Crystal record: MgZr2Pt (P4mm)

The starting structure is a calculated one from the Alexandria database (agm003182814).

r2SCAN: meta-GGA DFT (our DFT code), gave the structure
HSE06: hybrid DFT (our DFT code), at the r2SCAN geometry
PBEsol: plane-wave DFT (our DFT code), relaxed for itself
PET-OMAD-S: machine-learned potential, relaxed for itself

Computing times, on virtual CPUs of a shared AMD EPYC server
Method | k-points | One run
r2SCAN (our DFT code) | 12×12×6 | 67 s on 1 CPU
r2SCAN (VASP) | 12×12×6 | not given
PBEsol (our DFT code) | 12×12×6 | 47 s on 1 CPU
r2SCAN+SOC (our DFT code) | 12×12×6 | 2.2 min on 1 CPU
r2SCAN-L (VASP) | 12×12×6 | not given
mBEEF (VASP) | 12×12×6 | not given
HSE06 (our DFT code) | 11×11×6 | 51 s on 6 CPUs
PET-OMAD-S | n/a | under 1 s on 1 CPU
One run is the wall time to compute the 4-atom cell from scratch, at fixed geometry with those k-points, plus any analysis of its bands, orbitals and charges, which differs between methods.

HSE06 tends to make a metal's bands too wide and its moments too large, so a GGA is often nearer to measurement. The density of states is a broadened average over interpolated bands, and can be 20% or more from the value at the Fermi level itself.

{"space_group": "P4mm (No. 99)", "abc_angstrom": [3.336, 3.336, 7.248], "angles": [90, 90, 90], "sites": [["Mg", "1a", 0, 0, 0.999], ["Zr", "1a", 0, 0, 0.5768], ["Zr", "1b", 0.5, 0.5, 0.2934], ["Pt", "1b", 0.5, 0.5, 0.7878]]}

At 0 K, PBEsol finds no imaginary vibration at the zone centre.

Formation energy (eV/atom): r2SCAN gives −0.565, PBEsol gives −0.511, PET-OMAD-S gives −0.511
Volume per atom (Å³): r2SCAN gives 20.16, PBEsol gives 19.65, PET-OMAD-S gives 19.45
Bulk modulus (GPa): PBEsol gives 99, PET-OMAD-S gives 92
Density of states at E_F (states/eV per atom): r2SCAN gives 0.48, HSE06 gives 0.41, PBEsol gives 0.51
Shear modulus (GPa): PBEsol gives 48, PET-OMAD-S gives 44
Debye temperature from elasticity (K): PBEsol gives 294, PET-OMAD-S gives 281
Highest phonon at Γ (cm⁻¹): PBEsol gives 285, PET-OMAD-S gives 283

It has no band gap in r2SCAN. It has none in HSE06 either. The force field EAM disagrees on the shear modulus, giving 22 GPa.